Relaxed structures: NbCu

In NbCu, every Cu atom was replaced by Ni, Ru or Ag. Each began in the structure of NbCu, and the atoms and the lattice relaxed within its symmetry.

NbAg (P-6m2), unstable to distortion according to a learned potential, relaxed in PBEsol (VASP):
{"group": "P-6m2", "cell": {"a": 2.811, "c": 4.969}, "sites": [["Ag", "1b", 0, 0, 0.5], ["Nb", "1c", "1/3", "2/3", 0]]}

NbRu (P-6m2), held on the lattice of NbCu, relaxed in PBEsol (VASP):
{"group": "P-6m2", "cell": {"a": 2.726, "c": 4.605}, "sites": [["Nb", "1c", "1/3", "2/3", 0], ["Ru", "1b", 0, 0, 0.5]]}
